Relaxed structures: InAs

In InAs, a fraction x of the In atoms was replaced by Al. Every composition used one cell of 12 atoms with 6 of these sites, and the atoms and the lattice relaxed.

InAs (P63mc), relaxed in HSE06 (our DFT code):
{"group": "P6_3mc", "cell": {"a": 4.311, "c": 7.077}, "sites": [["As", "2b", "1/3", "2/3", 0.875], ["In", "2b", "1/3", "2/3", 0.5004]]}

InAs (P63mc), relaxed in r2SCAN+rVV10 (our DFT code):
{"group": "P6_3mc", "cell": {"a": 4.29, "c": 7.054}, "sites": [["As", "2b", "1/3", "2/3", 0.6252], ["In", "2b", "1/3", "2/3", 0.9994]]}

InAs (P63mc), relaxed in HISS (our DFT code):
{"group": "P6_3mc", "cell": {"a": 4.28, "c": 7.03}, "sites": [["As", "2b", "1/3", "2/3", 0.875], ["In", "2b", "1/3", "2/3", 0.5004]]}

AlIn2As3 (Cmc21), relaxed in HSE06 (our DFT code):
{"group": "Cmc2_1", "cell": {"a": 12.61, "b": 7.283, "c": 6.903}, "sites": [["Al", "4a", 0, 0.1616, 0.9995], ["As", "4a", 0, 0.1488, 0.3583], ["As", "8b", 0.1582, 0.3248, 0.8835], ["In", "8b", 0.1639, 0.3304, 0.5007]]}

AlIn2As3 (Cmc21), relaxed in HISS (our DFT code):
{"group": "Cmc2_1", "cell": {"a": 12.532, "b": 7.238, "c": 6.866}, "sites": [["Al", "4a", 0, 0.1618, 0.5004], ["As", "4a", 0, 0.1495, 0.141], ["As", "8b", 0.1585, 0.3251, 0.6169], ["In", "8b", 0.164, 0.3305, 0.9992]]}

Al2InAs3 (Cmc21), relaxed in HSE06 (our DFT code):
{"group": "Cmc2_1", "cell": {"a": 12.306, "b": 7.109, "c": 6.741}, "sites": [["Al", "8b", 0.1692, 0.3357, 0], ["As", "4a", 0, 0.1843, 0.1079], ["As", "8b", 0.176, 0.3425, 0.6334], ["In", "4a", 0, 0.1722, 0.4991]]}

Al2InAs3 (Cmc21), relaxed in LDA (GPAW):
{"group": "Cmc2_1", "cell": {"a": 12.168, "b": 7.029, "c": 6.676}, "sites": [["Al", "8b", 0.1691, 0.3354, 0.5002], ["As", "4a", 0, 0.183, 0.391], ["As", "8b", 0.1753, 0.3421, 0.8668], ["In", "4a", 0, 0.1719, 0.0012]]}

Al2InAs3 (Cmc21), relaxed in r2SCAN+rVV10 (our DFT code):
{"group": "Cmc2_1", "cell": {"a": 12.258, "b": 7.08, "c": 6.724}, "sites": [["Al", "8b", 0.1692, 0.3358, 0.9997], ["As", "4a", 0, 0.1848, 0.1077], ["As", "8b", 0.1762, 0.3427, 0.6338], ["In", "4a", 0, 0.1722, 0.499]]}

Al2InAs3 (Cmc21), relaxed in HISS (our DFT code):
{"group": "Cmc2_1", "cell": {"a": 12.243, "b": 7.072, "c": 6.711}, "sites": [["Al", "8b", 0.1691, 0.3356, 0.9999], ["As", "4a", 0, 0.1837, 0.1087], ["As", "8b", 0.1756, 0.3422, 0.6331], ["In", "4a", 0, 0.1719, 0.4991]]}

Al5InAs6 (P31m), relaxed in HSE06 (our DFT code):
{"group": "P31m", "cell": {"a": 7.025, "c": 6.666}, "sites": [["Al", "2b", "1/3", "2/3", 0.0005], ["Al", "3c", 0, 0.3381, 0.5], ["As", "1a", 0, 0, 0.3971], ["As", "2b", "1/3", "2/3", 0.3717], ["As", "3c", 0, 0.3517, 0.8698], ["In", "1a", 0, 0, 0.0016]]}

Al5InAs6 (P31m), relaxed in r2SCAN (our DFT code):
{"group": "P31m", "cell": {"a": 7.018, "c": 6.667}, "sites": [["Al", "2b", "1/3", "2/3", 0.9993], ["Al", "3c", 0, 0.6618, 0.4999], ["As", "1a", 0, 0, 0.6025], ["As", "2b", "1/3", "2/3", 0.6285], ["As", "3c", 0, 0.6478, 0.1305], ["In", "1a", 0, 0, 0.9983]]}

Al5InAs6 (P31m), relaxed in HISS (our DFT code):
{"group": "P31m", "cell": {"a": 6.992, "c": 6.639}, "sites": [["Al", "2b", "1/3", "2/3", 0.0005], ["Al", "3c", 0, 0.3379, 0.5001], ["As", "1a", 0, 0, 0.3961], ["As", "2b", "1/3", "2/3", 0.3718], ["As", "3c", 0, 0.351, 0.8699], ["In", "1a", 0, 0, 0.0016]]}

AlAs (P63mc), relaxed in HSE06 (our DFT code):
{"group": "P6_3mc", "cell": {"a": 4.01, "c": 6.588}, "sites": [["Al", "2b", "1/3", "2/3", 0.4996], ["As", "2b", "1/3", "2/3", 0.125]]}

AlAs (P63mc), relaxed in r2SCAN+rVV10 (our DFT code):
{"group": "P6_3mc", "cell": {"a": 3.996, "c": 6.575}, "sites": [["Al", "2b", "1/3", "2/3", 0.5006], ["As", "2b", "1/3", "2/3", 0.8748]]}

AlAs (P63mc), relaxed in HISS (our DFT code):
{"group": "P6_3mc", "cell": {"a": 3.993, "c": 6.564}, "sites": [["Al", "2b", "1/3", "2/3", 0.4996], ["As", "2b", "1/3", "2/3", 0.125]]}
